Relaxed structures: Co2NiSi6

Films of Co2NiSi6 with (11-20) faces were cut to different thicknesses. Each has the bulk's composition, and bare surfaces. Indices refer to the conventional cell of the ordered crystal (P-3m1). On the cubic axes of the simpler crystal in which Co and Ni aren't told apart, (11-20) is of the type {110}. The in-plane lattice was held at the bulk's, and all atoms relaxed.

The (11-20) surface of Co2NiSi6 (P-3m1), 3.8 Å film, relaxed in PBEsol (VASP):
18
Lattice="9.2663 0 0 0 6.51 0 0 0 14.8793" pbc="T T F"
Co 1.556 1.096 6.437
Ni 4.633 3.255 6.397
Co 7.71 5.414 6.437
Si 3.883 1.022 6.568
Si 8.491 1.105 6.578
Si 7.009 3.213 6.577
Si 2.257 3.297 6.577
Si 0.776 5.405 6.578
Si 5.383 5.488 6.568
Si 2.257 0.042 8.303
Si 0.776 2.15 8.301
Si 5.383 2.233 8.311
Si 3.883 4.277 8.311
Si 8.491 4.36 8.301
Si 7.009 6.468 8.303
Co 7.71 2.159 8.442
Co 1.556 4.351 8.442
Ni 4.633 0 8.482

The (11-20) surface of Co2NiSi6 (P-3m1), 5.6 Å film, relaxed in PBEsol (VASP):
27
Lattice="9.2663 0 0 0 6.51 0 0 0 16.7586" pbc="T T F"
Si 3.861 1.039 6.461
Co 1.548 1.087 6.516
Si 2.297 3.235 6.537
Ni 4.633 3.255 6.512
Si 6.97 3.275 6.537
Co 7.719 5.423 6.516
Si 5.406 5.471 6.461
Si 8.525 1.078 6.555
Si 0.741 5.432 6.555
Si 2.297 0.036 8.379
Ni 4.633 0 8.379
Si 0.76 2.162 8.379
Si 5.397 2.159 8.379
Co 7.689 2.172 8.379
Co 1.577 4.338 8.379
Si 8.506 4.348 8.379
Si 3.869 4.351 8.379
Si 6.97 6.474 8.379
Co 1.548 1.087 10.243
Si 8.525 1.078 10.204
Si 2.297 3.235 10.222
Ni 4.633 3.255 10.246
Si 6.97 3.275 10.222
Si 0.741 5.432 10.204
Co 7.719 5.423 10.243
Si 3.861 1.039 10.297
Si 5.406 5.471 10.297

The (11-20) surface of Co2NiSi6 (P-3m1), 7.5 Å film, relaxed in PBEsol (VASP):
36
Lattice="9.2663 0 0 0 6.51 0 0 0 18.6379" pbc="T T F"
Ni 4.633 3.255 6.428
Si 3.891 1.002 6.484
Co 1.553 1.096 6.476
Si 8.5 1.104 6.52
Si 7.024 3.212 6.495
Si 2.242 3.298 6.495
Si 0.766 5.406 6.52
Co 7.713 5.414 6.476
Si 5.376 5.508 6.484
Si 2.278 0.031 8.33
Si 0.762 2.17 8.345
Si 5.426 2.17 8.289
Si 3.841 4.34 8.289
Si 8.504 4.34 8.345
Si 6.988 6.479 8.33
Co 7.704 2.158 8.424
Co 1.563 4.352 8.424
Ni 4.633 0 8.486
Co 1.563 1.097 10.213
Ni 4.633 3.255 10.152
Co 7.704 5.413 10.213
Si 3.841 1.085 10.349
Si 8.504 1.085 10.293
Si 6.988 3.224 10.308
Si 2.278 3.286 10.308
Si 0.762 5.425 10.293
Si 5.426 5.425 10.349
Si 2.242 0.043 12.143
Si 0.766 2.151 12.118
Si 8.5 4.359 12.118
Si 7.024 6.467 12.143
Ni 4.633 0 12.21
Co 7.713 2.159 12.162
Si 5.376 2.253 12.154
Si 3.891 4.257 12.154
Co 1.553 4.351 12.162
